Ni7Al3 (C2/m)

The starting structure is a calculated one from the Open Quantum Materials Database.

The geometry is from r2SCAN (our DFT code, 500 eV cutoff) under symmetry constraints. Single-point runs followed with the hybrid HSE06 (our DFT code). Values from PBEsol (our DFT code) and the machine-learned potential MACE-MPA-0 follow a separate relaxation.

Computing times, on virtual CPUs of a shared AMD EPYC server
Method | k-points | One run
r2SCAN (our DFT code) | 9×9×7 | 1.8 min on 1 CPU
r2SCAN (VASP) | 9×9×7 | not given
PBEsol (our DFT code) | 9×9×7 | 77 s on 1 CPU
r2SCAN+rVV10 (our DFT code) | 9×9×7 | 77 s on 1 CPU
HSE06 (our DFT code) | 9×9×7 | 57 s on 12 CPUs
MACE-MPA-0 | n/a | under 1 s on 1 CPU
One run is the wall time to compute the 10-atom cell from scratch, at fixed geometry with those k-points, plus any analysis of its bands, orbitals and charges, which differs between methods.

The properties listed below are for a state with no moment on Ni. HSE06 tends to make a metal's bands too wide and its moments too large, so a GGA is often nearer to measurement. The density of states is a broadened average over interpolated bands, and can be 20% or more from the value at the Fermi level itself.

The crystal is monoclinic (C2/m). Its primitive cell in extended XYZ format, in Å:
10
Lattice="6.3907 -1.8203 0.0058 6.3907 1.8203 0.0058 -1.3418 0 4.7738" pbc="T T T"
Al -0.671 0 2.387
Al 2.322 0 0.584
Al 9.118 0 4.202
Ni 0 0 0
Ni 1.764 0 2.942
Ni 9.676 0 1.844
Ni 4.818 0 0.861
Ni 6.621 0 3.924
Ni 4.221 0 3.264
Ni 7.218 0 1.521

At 0 K, PBEsol finds no imaginary vibration at the zone centre.

Property | r2SCAN | HSE06 | PBEsol | MACE-MPA-0
Formation energy (eV/atom) | −0.458 | n/a | −0.490 | −0.477
Volume per atom (Å³) | 11.11 | n/a | 11.07 | 11.43
Bulk modulus (GPa) | n/a | n/a | 196 | 176
Density of states at E_F (states/eV per atom) | 0.74 | 0.31 | 0.74 | n/a
Shear modulus (GPa) | n/a | n/a | 82 | 78
Debye temperature from elasticity (K) | n/a | n/a | 500 | 488
Highest phonon at Γ (cm⁻¹) | n/a | n/a | 368 | 332

It has no band gap in r2SCAN, and the states at the Fermi level are mainly Ni d. It has none in HSE06 either. The force field MEAM disagrees on the highest TO phonon at Γ, giving 478 cm⁻¹.